Crystal record: LaCeO2Te (I4mm)

The starting structure is that of La2O2Te (I4/mmm), with half of the La replaced by Ce in one ordered arrangement.

How was it computed?
GPAW relaxed the cell in PBE, with GPAW's PBE PAW data sets, plane waves to 800 eV, Gaussian smearing of 0.1 eV. That geometry also served for PBE+U (VASP; U = 4.5 eV on Ce f). A copy was also relaxed with the machine-learned potential MACE-MPA-0.

Computing times, on virtual CPUs of a shared server
Method | k-points | One run
PBE (GPAW) | 8×8×8 | 7.9 min on 8 CPUs
PBE+U (VASP) | 8×8×8 | not given
HSE06 (VASP) | 5×5×5 | not given
MACE-MPA-0 | n/a | under 1 s on 1 CPU
One run is the wall time to compute the 5-atom cell from scratch, at fixed geometry with those k-points, plus any analysis of its bands, orbitals and charges, which differs between methods.

The density of states is a broadened average over interpolated bands, and can be 20% or more from the value at the Fermi level itself. Spin-orbit coupling is left out of the properties listed below, though the crystal holds Te. Bulk LaCeO2Te was computed with parallel spins. At its relaxed geometry under PBE, the lower of two antiparallel starts ends within 15 meV per magnetic atom, so the true order is left open.

Where are the atoms?
Tetragonal, I4mm (No. 107), with a = 4.096 Å, c = 13.086 Å
O 4b (0, 1/2, 0.2482)
Te 2a (0, 0, 0.0021)
La 2a (0, 0, 0.3427)
Ce 2a (0, 0, 0.6588)

What does the calculation predict?
Property | Method and value
Band gap (eV) | PBE gives 0.00, PBE+U gives 2.01
Formation energy (eV/atom) | PBE gives −2.881, MACE-MPA-0 gives −3.033
Spin moment per atom (μB) | PBE gives 0.20, PBE+U gives 0.20
Volume per atom (Å³) | PBE gives 21.95, MACE-MPA-0 gives 21.72
Bulk modulus (GPa) | MACE-MPA-0 gives 64
Density of states at E_F (states/eV per atom) | PBE gives 1.82

It has no band gap in PBE, and the states at the Fermi level are mainly Ce f. In ABINIT, PBE gives a density of states at E_F of 1.39 states/eV per atom.

What is known of its stability?
At 0 K, MACE-MPA-0 finds no imaginary vibration in a supercell of 20 atoms.